Relaxed structures: NaAuTe

Films of NaAuTe with (11-20) faces were cut to different thicknesses. Each has the bulk's composition, and bare surfaces. The in-plane lattice was held at the bulk's, and all atoms relaxed.

The (11-20) surface of NaAuTe (P63/mmc), 4.7 Å film, relaxed in PBE (GPAW):
12
Lattice="8.6953 0 0 0 8.1488 0 0 0 15.3504" pbc="T T F"
Te 6.521 0.009 6.016
Te 2.174 8.139 6.016
Na 0 4.074 7.095
Na 4.348 4.074 7.095
Au 2.174 2.031 7.672
Au 6.521 2.043 7.679
Au 2.174 6.106 7.679
Au 6.521 6.117 7.672
Na 0 0 8.255
Na 4.348 0 8.255
Te 2.174 4.065 9.335
Te 6.521 4.084 9.335

The (11-20) surface of NaAuTe (P63/mmc), 7.1 Å film, relaxed in PBE (GPAW):
18
Lattice="8.6953 0 0 0 8.1488 0 0 0 17.7008" pbc="T T F"
Te 2.174 1.882 6.203
Te 6.521 6.266 6.203
Na 0 4.074 6.949
Na 4.348 4.074 6.949
Au 6.521 0.606 7.044
Au 2.174 7.543 7.044
Na 0 0 8.85
Na 4.348 0 8.85
Au 2.174 2.303 8.85
Te 6.521 2.576 8.85
Te 2.174 5.572 8.85
Au 6.521 5.846 8.85
Au 6.521 0.606 10.657
Au 2.174 7.543 10.657
Na 0 4.074 10.751
Na 4.348 4.074 10.751
Te 2.174 1.882 11.498
Te 6.521 6.266 11.498

The (11-20) surface of NaAuTe (P63/mmc), 9.4 Å film, relaxed in PBE (GPAW):
24
Lattice="8.6953 0 0 0 8.1488 0 0 0 20.0512" pbc="T T F"
Te 2.174 2.036 6.068
Te 6.521 6.113 6.068
Na 0 4.074 6.895
Na 4.348 4.074 6.895
Au 6.521 0.305 7.244
Au 2.174 7.844 7.244
Au 2.174 2.323 8.726
Te 6.521 2.459 8.749
Te 2.174 5.69 8.749
Au 6.521 5.826 8.726
Na 0 0 9.369
Na 4.348 0 9.369
Na 0 4.074 10.682
Na 4.348 4.074 10.682
Te 2.174 1.616 11.302
Au 6.521 1.752 11.325
Au 2.174 6.397 11.325
Te 6.521 6.533 11.302
Au 2.174 3.77 12.807
Au 6.521 4.379 12.807
Na 0 0 13.156
Na 4.348 0 13.156
Te 6.521 2.039 13.983
Te 2.174 6.11 13.983
